Relaxed structures: Pb5Sn2S4Se3

The amount of P in Pb5Sn2S4Se3 was varied, by putting it in place of one S atom (site 3 of 4) in cells of 28 and 14 atoms. In each cell the atoms and the lattice relaxed.

Pb5Sn2S4Se3 (Imm2), relaxed in PBEsol (our DFT code):
{"group": "Imm2", "cell": {"a": 4.197, "b": 5.949, "c": 29.421}, "sites": [["Pb", "2a", 0, 0, 0.0054], ["Pb", "2a", 0, 0, 0.4298], ["Pb", "2a", 0, 0, 0.5713], ["Pb", "2a", 0, 0, 0.7098], ["Pb", "2a", 0, 0, 0.8569], ["S", "2b", 0, 0.5, 0.0009], ["S", "2b", 0, 0.5, 0.1411], ["S", "2b", 0, 0.5, 0.5775], ["S", "2b", 0, 0.5, 0.713], ["Se", "2b", 0, 0.5, 0.2839], ["Se", "2b", 0, 0.5, 0.4324], ["Se", "2b", 0, 0.5, 0.8535], ["Sn", "2a", 0, 0, 0.1436], ["Sn", "2a", 0, 0, 0.2807]]}

Pb5Sn2S4Se3 (Imm2), relaxed in r2SCAN+rVV10 (our DFT code):
{"group": "Imm2", "cell": {"a": 4.224, "b": 5.992, "c": 29.714}, "sites": [["Pb", "2a", 0, 0, 0.0036], ["Pb", "2a", 0, 0, 0.4285], ["Pb", "2a", 0, 0, 0.5704], ["Pb", "2a", 0, 0, 0.7091], ["Pb", "2a", 0, 0, 0.8554], ["S", "2b", 0, 0.5, 0.0024], ["S", "2b", 0, 0.5, 0.1419], ["S", "2b", 0, 0.5, 0.5788], ["S", "2b", 0, 0.5, 0.7153], ["Se", "2b", 0, 0.5, 0.2843], ["Se", "2b", 0, 0.5, 0.433], ["Se", "2b", 0, 0.5, 0.8557], ["Sn", "2a", 0, 0, 0.142], ["Sn", "2a", 0, 0, 0.2795]]}

Pb5Sn2S4Se3 (Imm2), relaxed in PBE (CP2K):
{"group": "Imm2", "cell": {"a": 4.293, "b": 6.086, "c": 30.119}, "sites": [["Pb", "2a", 0, 0, 0.0039], ["Pb", "2a", 0, 0, 0.4293], ["Pb", "2a", 0, 0, 0.571], ["Pb", "2a", 0, 0, 0.7096], ["Pb", "2a", 0, 0, 0.8558], ["S", "2b", 0, 0.5, 0.0021], ["S", "2b", 0, 0.5, 0.1419], ["S", "2b", 0, 0.5, 0.5774], ["S", "2b", 0, 0.5, 0.7141], ["Se", "2b", 0, 0.5, 0.2842], ["Se", "2b", 0, 0.5, 0.4324], ["Se", "2b", 0, 0.5, 0.8553], ["Sn", "2a", 0, 0, 0.1425], ["Sn", "2a", 0, 0, 0.2803]]}

P substituting for S (site 3 of 4) in Pb5Sn2S4Se3 (Imm2), 12.5% P, relaxed in r2SCAN (our DFT code):
28
Lattice="-4.2001 -5.9943 0 -4.2025 5.996 0 -2.1012 2.998 -15.0885" pbc="T T T"
S -6.302 0.001 -15.039
S -6.303 5.996 -15.026
Pb -6.278 -2.996 -14.947
Pb -6.326 2.999 -14.947
Pb -4.2 -0.079 -12.986
Pb -8.404 0.082 -12.986
P -8.403 2.999 -12.74
S -4.202 2.998 -12.661
Sn -6.258 -3.002 -10.948
Sn -6.346 3.004 -10.948
S -6.302 0.001 -10.815
S -6.303 5.996 -10.827
Pb -4.206 0.015 -8.816
Pb -4.198 5.982 -8.816
S -8.403 2.999 -8.468
S -4.202 2.998 -8.41
Sn -6.297 2.993 -6.67
Sn -2.106 3.004 -6.67
Se -6.302 0.001 -6.523
Se -2.101 0 -6.498
Se -4.202 2.998 -4.355
Se -4.201 -2.997 -4.331
Pb -4.193 0 -4.326
Pb -4.211 5.997 -4.326
Se -2.101 0 -2.062
Pb -6.304 3.012 -2.147
Pb -2.1 2.985 -2.147
Se -6.302 0.001 -1.984

P substituting for S (site 3 of 4) in Pb5Sn2S4Se3 (Imm2), 12.5% P, relaxed in PBEsol (our DFT code):
28
Lattice="-4.1598 -5.925 0 -4.163 5.9273 0 -2.0815 2.9636 -14.7945" pbc="T T T"
S -6.242 0.002 -14.791
S -6.244 5.928 -14.783
Pb -6.225 -2.964 -14.576
Pb -6.259 2.968 -14.576
Pb -4.161 -0.067 -12.7
Pb -8.323 0.07 -12.7
P -8.324 2.965 -12.494
S -4.162 2.964 -12.458
Sn -6.193 -2.963 -10.651
Sn -6.292 2.966 -10.651
S -6.242 0.002 -10.631
S -6.244 5.928 -10.634
Pb -4.163 0.016 -8.613
Pb -4.162 5.912 -8.613
S -8.324 2.965 -8.422
S -4.162 2.964 -8.351
Sn -6.233 2.962 -6.519
Sn -2.091 2.967 -6.519
Se -6.242 0.002 -6.409
Se -2.081 0.001 -6.396
Se -4.162 2.964 -4.36
Se -4.161 -2.962 -4.335
Pb -4.159 -0.003 -4.192
Pb -4.166 5.932 -4.192
Pb -6.246 2.973 -2.073
Pb -2.079 2.955 -2.073
Se -6.242 0.002 -1.972
Se -2.081 0.001 -2.024

P substituting for S (site 3 of 4) in Pb5Sn2S4Se3 (Imm2), 12.5% P, relaxed in r2SCAN+rVV10 (our DFT code):
28
Lattice="-4.18 -5.9604 0 -4.1825 5.9621 0 -2.0912 2.9811 -14.9454" pbc="T T T"
S -6.272 0.001 -14.927
S -6.273 5.963 -14.915
Pb -6.253 -2.981 -14.768
Pb -6.29 2.983 -14.768
Pb -4.181 -0.071 -12.846
Pb -8.363 0.074 -12.846
P -8.363 2.982 -12.616
S -4.182 2.982 -12.555
Sn -6.222 -2.982 -10.803
Sn -6.322 2.985 -10.803
S -6.272 0.001 -10.731
S -6.273 5.963 -10.741
Pb -4.183 0.016 -8.716
Pb -4.18 5.947 -8.716
S -8.363 2.982 -8.44
S -4.182 2.982 -8.366
Sn -6.264 2.978 -6.594
Sn -2.1 2.985 -6.594
Se -6.272 0.001 -6.471
Se -2.091 0 -6.449
Se -4.182 2.982 -4.363
Se -4.181 -2.98 -4.334
Pb -4.177 -0.002 -4.26
Pb -4.187 5.965 -4.26
Pb -6.275 2.992 -2.112
Pb -2.089 2.971 -2.112
Se -6.272 0.001 -1.975
Se -2.091 0 -2.046

P substituting for S (site 3 of 4) in Pb5Sn2S4Se3 (Imm2), 12.5% P, relaxed in PBE (CP2K):
28
Lattice="-4.2509 -6.0636 0 -4.2557 6.0669 0 -2.1278 3.0335 -15.1229" pbc="T T T"
S -6.38 0.003 -15.098
S -6.382 6.068 -15.084
Pb -6.358 -3.033 -14.935
Pb -6.402 3.038 -14.935
Pb -4.252 -0.066 -12.978
Pb -8.508 0.071 -12.978
P -8.508 3.036 -12.789
S -4.254 3.034 -12.763
Sn -6.322 -3.032 -10.918
Sn -6.438 3.037 -10.918
S -6.382 6.068 -10.854
S -6.38 0.003 -10.847
Pb -4.256 0.015 -8.795
Pb -4.253 6.054 -8.795
S -8.508 3.036 -8.602
S -4.254 3.034 -8.515
Sn -6.366 3.032 -6.664
Sn -2.143 3.037 -6.664
Se -6.38 0.003 -6.544
Se -2.127 0.001 -6.53
Se -4.252 -3.031 -4.379
Se -4.254 3.034 -4.414
Pb -4.248 -0.003 -4.306
Pb -4.261 6.071 -4.306
Se -2.127 0.001 -2.082
Pb -6.386 3.044 -2.12
Pb -2.123 3.024 -2.12
Se -6.38 0.003 -2.03

P substituting for S (site 3 of 4) in Pb5Sn2S4Se3 (Imm2), 25% P, relaxed in r2SCAN (our DFT code):
14
Lattice="-4.1711 0 0 0 -5.9802 0 -2.0855 -2.9901 15.1351" pbc="T T T"
S -4.171 -2.99 0.066
Pb -4.171 -5.98 0.176
Pb -2.086 -2.99 2.122
P -2.086 -5.98 2.37
Sn -4.171 -5.98 4.06
S -4.171 -2.99 4.288
Pb -2.086 -2.99 6.303
S -2.086 -5.98 6.679
Sn -4.171 -5.98 8.448
Se -4.171 -2.99 8.611
Se -2.086 -5.98 10.789
Pb -2.086 -2.99 10.815
Pb -4.171 -5.98 12.992
Se -4.171 -2.99 13.093

P substituting for S (site 3 of 4) in Pb5Sn2S4Se3 (Imm2), 25% P, relaxed in PBEsol (our DFT code):
14
Lattice="-4.1391 0 0 0 -5.9133 0 -2.0695 -2.9566 14.7972" pbc="T T T"
S -4.139 -2.957 0.013
Pb -4.139 -5.913 0.249
Pb -2.07 -2.957 2.105
P -2.07 -5.913 2.32
Sn -4.139 -5.913 4.072
S -4.139 -2.957 4.17
Pb -2.07 -2.957 6.191
S -2.07 -5.913 6.412
Sn -4.139 -5.913 8.265
Se -4.139 -2.957 8.402
Se -2.07 -5.913 10.448
Pb -2.07 -2.957 10.617
Pb -4.139 -5.913 12.725
Se -4.139 -2.957 12.793

P substituting for S (site 3 of 4) in Pb5Sn2S4Se3 (Imm2), 25% P, relaxed in r2SCAN+rVV10 (our DFT code):
14
Lattice="-4.1555 0 0 0 -5.9517 0 -2.0777 -2.9758 14.9541" pbc="T T T"
S -4.155 -2.976 0.026
Pb -4.155 -5.952 0.216
Pb -2.078 -2.976 2.113
P -2.078 -5.952 2.347
Sn -4.155 -5.952 4.066
S -4.155 -2.976 4.217
Pb -2.078 -2.976 6.243
S -2.078 -5.952 6.554
Sn -4.155 -5.952 8.354
Se -4.155 -2.976 8.495
Se -2.078 -5.952 10.602
Pb -2.078 -2.976 10.709
Pb -4.155 -5.952 12.851
Se -4.155 -2.976 12.931

P substituting for S (site 3 of 4) in Pb5Sn2S4Se3 (Imm2), 25% P, relaxed in PBE (CP2K):
14
Lattice="-4.2444 0 0 0 -6.0386 0 -2.1222 -3.0193 15.1365" pbc="T T T"
S -4.244 -3.019 0.05
Pb -4.244 -6.039 0.211
Pb -2.122 -3.019 2.149
P -2.122 -6.039 2.336
Sn -4.244 -6.039 4.133
S -4.244 -3.019 4.276
Pb -2.122 -3.019 6.334
S -2.122 -6.039 6.611
Sn -4.244 -6.039 8.453
Se -4.244 -3.019 8.595
Se -2.122 -6.039 10.756
Pb -2.122 -3.019 10.839
Pb -4.244 -6.039 13.012
Se -4.244 -3.019 13.062
